Relaxed structures: Fe3Co3Ni4

The amount of Cu in Fe3Co3Ni4 was varied, by putting it in place of one Ni atom (next to 3 Fe and 9 Ni) in cells of 40 and 10 atoms. In each cell the atoms and the lattice relaxed.

Fe3Co3Ni4 (P3m1), spin-polarized, relaxed in HSEsol:
{"group": "P3m1", "cell": {"a": 2.479, "c": 20.519}, "sites": [["Co", "1b", "1/3", "2/3", 0.2491], ["Co", "1c", "2/3", "1/3", 0.3447], ["Co", "1c", "2/3", "1/3", 0.9508], ["Fe", "1b", "1/3", "2/3", 0.0498], ["Fe", "1b", "1/3", "2/3", 0.4496], ["Fe", "1b", "1/3", "2/3", 0.6522], ["Ni", "1b", "1/3", "2/3", 0.8516], ["Ni", "1c", "2/3", "1/3", 0.149], ["Ni", "1c", "2/3", "1/3", 0.551], ["Ni", "1c", "2/3", "1/3", 0.7521]]}

Fe3Co3Ni4 (P3m1), spin-polarized, relaxed in HSE06 (doubtful):
{"group": "P3m1", "cell": {"a": 2.577, "c": 20.409}, "sites": [["Co", "1b", "1/3", "2/3", 0.248], ["Co", "1c", "2/3", "1/3", 0.3444], ["Co", "1c", "2/3", "1/3", 0.9534], ["Fe", "1b", "1/3", "2/3", 0.0489], ["Fe", "1b", "1/3", "2/3", 0.4497], ["Fe", "1b", "1/3", "2/3", 0.6519], ["Ni", "1b", "1/3", "2/3", 0.8526], ["Ni", "1c", "2/3", "1/3", 0.1477], ["Ni", "1c", "2/3", "1/3", 0.5505], ["Ni", "1c", "2/3", "1/3", 0.7529]]}

Cu substituting for Ni (next to 3 Fe and 9 Ni) in Fe3Co3Ni4 (P3m1), 6.25% Cu, spin-polarized, relaxed in PBEsol:
{"group": "P3m1", "cell": {"a": 4.925, "c": 20.211}, "sites": [["Co", "1a", 0, 0, 0.3468], ["Co", "1a", 0, 0, 0.9491], ["Co", "1b", "1/3", "2/3", 0.2503], ["Co", "3d", 0.0008, 0.5004, 0.9493], ["Co", "3d", 0.3333, 0.1667, 0.2502], ["Co", "3d", 0.5, 0, 0.3467], ["Cu", "1a", 0, 0, 0.752], ["Fe", "1b", "1/3", "2/3", 0.0508], ["Fe", "1b", "1/3", "2/3", 0.4493], ["Fe", "1b", "1/3", "2/3", 0.651], ["Fe", "3d", 0.3332, 0.1666, 0.6506], ["Fe", "3d", 0.3334, 0.1667, 0.0507], ["Fe", "3d", 0.3334, 0.1667, 0.4494], ["Ni", "1a", 0, 0, 0.1511], ["Ni", "1a", 0, 0, 0.5497], ["Ni", "1b", "1/3", "2/3", 0.8506], ["Ni", "3d", 0.0001, 0.5, 0.55], ["Ni", "3d", 0.0001, 0.5001, 0.7501], ["Ni", "3d", 0.3351, 0.1675, 0.8517], ["Ni", "3d", 0.5, 0, 0.1511]]}

Cu substituting for Ni (next to 3 Fe and 9 Ni) in Fe3Co3Ni4 (P3m1), 25% Cu, spin-polarized, relaxed in PBEsol:
10
Lattice="2.4628 0 0 -1.2314 2.1328 0 0 0 20.3279" pbc="T T T"
Fe 0 1.422 1.053
Ni 1.231 0.711 3.082
Co 0 1.422 5.085
Co 1.231 0.711 7.038
Fe 0 1.422 9.108
Ni 1.231 0.711 11.147
Fe 0 1.422 13.169
Cu 1.231 0.711 15.277
Ni 0 1.422 17.354
Co 1.231 0.711 19.326

Cu substituting for Ni (next to 3 Fe and 9 Ni) in Fe3Co3Ni4 (P3m1), 25% Cu, spin-polarized, relaxed in HSEsol:
10
Lattice="2.4899 0 0 -1.245 2.1563 0 0 0 20.6122" pbc="T T T"
Fe 0 1.438 1.063
Ni 1.245 0.719 3.087
Co 0 1.438 5.133
Co 1.245 0.719 7.09
Fe 0 1.438 9.238
Ni 1.245 0.719 11.31
Fe 0 1.438 13.354
Cu 1.245 0.719 15.523
Ni 0 1.438 17.619
Co 1.245 0.719 19.645

Cu substituting for Ni (next to 3 Fe and 9 Ni) in Fe3Co3Ni4 (P3m1), 25% Cu, spin-polarized, relaxed in HSE06 (doubtful):
10
Lattice="2.597 0 0 -1.2985 2.249 0 0 0 20.5347" pbc="T T T"
Fe 0 1.499 1.037
Ni 1.298 0.75 3.043
Co 0 1.499 5.087
Co 1.298 0.75 7.046
Fe 0 1.499 9.194
Ni 1.298 0.75 11.283
Fe 0 1.499 13.303
Cu 1.298 0.75 15.478
Ni 0 1.499 17.578
Co 1.298 0.75 19.625
